Ti2Fe2Hf2Ge5 (Ibam)

The starting structure is that of Ti4Cr2Ge5 (Ibam), with Cr replaced by Fe, and the Ti on one of its sites replaced by Hf.

Method
VASP relaxed the atoms and the lattice in PBE, with PBE PAW potentials (Ti_pv, Fe_pv, Ge_d, Hf_pv), a 520 eV cutoff, Gaussian smearing of 0.1 eV and 5×5×5 k-points along the computed cell's own vectors. The spins are collinear and spin–orbit coupling is left out, so no moment has an orbital part. An atom's moment is the part within a sphere round it, so the atoms' moments needn't add up to the cell's. In a test, such moments on V to Ni lay typically 0.2 to 0.4 μB from measured ordered moments. In a test, a search of spin orders like the one below ended with antiparallel spins for three in four known antiferromagnets, and with parallel ones for seven in eight ferromagnets.

Computing times, on virtual CPUs of a shared server
Method | k-points | Work | Runs | Total CPU time
PBE (VASP) | 5×5×5 | 1 cell of 22 atoms, relaxed | 6 | 10 h
A total includes any relaxation, mostly from another method's geometry, and further runs for band edges, spin states, other properties or references, whose cells and meshes can differ.

The PBE formation energy is against the pure elements, each relaxed by the same method, and has no fitted corrections. In a test on known compounds, such values lay typically 0.05 eV per atom from measured enthalpies, and over 0.18 in one case of ten. It doesn't show whether the crystal is stable against other compounds.

Results
Net spin moment of the 22-atom cell: PBE gives 0.00 μB
Formation energy: PBE gives −0.504 eV/atom
Volume: PBE gives 15.72 Å³ per atom

In PBE the state given has antiparallel spins that cancel, and no gap or one of under 0.1 eV. Its spins started with sizes of 3 μB on Fe. The crystal was first relaxed from a start with parallel spins, and two other patterns of signs were then tried at that geometry. The lower lay 22 meV per atom of Fe below the first state, so it was relaxed in its turn and is the one given. The first had parallel spins, with a net moment of 8.08 μB for this cell. An order that wasn't tried may lie lower. The relaxation kept the symmetry of the atoms and their starting spins. Any distortions of under 0.02 Å were then averaged out.

Structure
The crystal is orthorhombic (Ibam). Its 22-atom cell in POSCAR format:
Ti2Fe2Hf2Ge5
1.0
0 0 5.1756
8.0582 0 0
-4.0291 8.2914 2.5878
Ti Fe Ge Hf
4 4 10 4
Direct
0.0619 0.1967 0.8762
0.9381 0.8033 0.1238
0.4381 0.3205 0.1238
0.5619 0.6795 0.8762
0.9454 0.3046 0.6092
0.5546 0.6954 0.3908
0.0546 0.6954 0.3908
0.4454 0.3046 0.6092
0.2129 0.9873 0.5742
0.7871 0.0127 0.4258
0.2871 0.4132 0.4258
0.7129 0.5868 0.5742
0.4276 0.6557 0.1447
0.5724 0.3443 0.8553
0.0724 0.511 0.8553
0.9276 0.489 0.1447
0.25 0 0
0.75 0 0
0.357 0.0293 0.2859
0.643 0.9707 0.7141
0.143 0.7434 0.7141
0.857 0.2566 0.2859

Spin moments in μB, in the same order of atoms:
PBE: 0.12 −0.12 −0.12 0.12 2.16 −2.16 −2.16 2.16 0.02 −0.02 −0.02 0.02 0.02 −0.02 −0.02 0.02 0.00 0.00 −0.03 0.03 0.03 −0.03